LuZr3 (Pmm2)

LuZr3 was built from YZr3 (Pmm2) by replacing Y by Lu.

We optimised the atoms and lattice with plane-wave r2SCAN in our DFT code, keeping the symmetry. For comparison we relaxed it with PBEsol (our DFT code).

Computing times, on virtual CPUs of a shared AMD EPYC server
Method | k-points | One run
r2SCAN (our DFT code) | 12×8×7 | 72 s on 1 CPU
PBEsol (our DFT code) | 12×8×7 | 51 s on 1 CPU
r2SCAN+D3(BJ) (our DFT code) | 12×8×7 | 49 s on 1 CPU
rMS-RPBEl (VASP) | 12×8×7 | not given
HSE06 (our DFT code) | 10×7×6 | 1.7 min on 4 CPUs
sX-LDA (VASP) | 10×6×6 | not given
One run is the wall time to compute the 4-atom cell from scratch, at fixed geometry with those k-points, plus any analysis of its bands, orbitals and charges, which differs between methods. sX-LDA (VASP) takes its exact exchange from every second k-point along each axis.

The plasma energy is the unscreened one, from the bands' slopes on the Fermi surface, which was sampled on a fine grid of its own, and not on the k-mesh. It is not the plasmon's energy, which is shifted by transitions between bands. Among metals that have been measured, Drude fits to optical data mostly come within 10% of such values for simple and noble metals. They are up to about 40% lower for transition metals and their compounds, and lower still for strongly correlated ones. The mean over directions is a root mean square. The resistivity is only the part that phonons cause in a perfect, ordered crystal, by the Boltzmann equation with harmonic phonons and no thermal expansion. In tests, half of 74 compounds measured 1.1 to 2 times r2SCAN's value, or 1.2 to 2.1 times PBEsol's, in part from their defects. A quarter measured more, carbides often several times as much, and a few about a third less than was computed. The mean over directions is the inverse of the mean conductivity, and is near a polycrystal's value.

Property | Method and value
Formation energy (eV/atom) | r2SCAN gives 0.007, PBEsol gives 0.012
Volume per atom (Å³) | r2SCAN gives 24.52, PBEsol gives 23.42
Resistivity from phonons at 300 K (mean over directions), in μΩ cm | r2SCAN gives 55.3, PBEsol gives 51.4
Drude plasma energy (mean over directions), in eV | r2SCAN gives 2.98, PBEsol gives 3.08

It has no band gap in r2SCAN, and the states at the Fermi level are mainly Zr d. It has none in HSE06 or sX-LDA either. Local-orbital rev-vdW-DF2 in the program CP2K has no result, as it failed a test of convergence.

At 0 K, r2SCAN finds no imaginary vibration in a supercell of 64 atoms.

{"space_group": "Pmm2 (No. 25)", "abc_angstrom": [3.3, 5.173, 5.745], "angles": [90, 90, 90], "sites": [["Lu", "1a", 0, 0, 0.9986], ["Zr", "1b", 0, 0.5, 0.3342], ["Zr", "1c", 0.5, 0, 0.4964], ["Zr", "1d", 0.5, 0.5, 0.8191]]}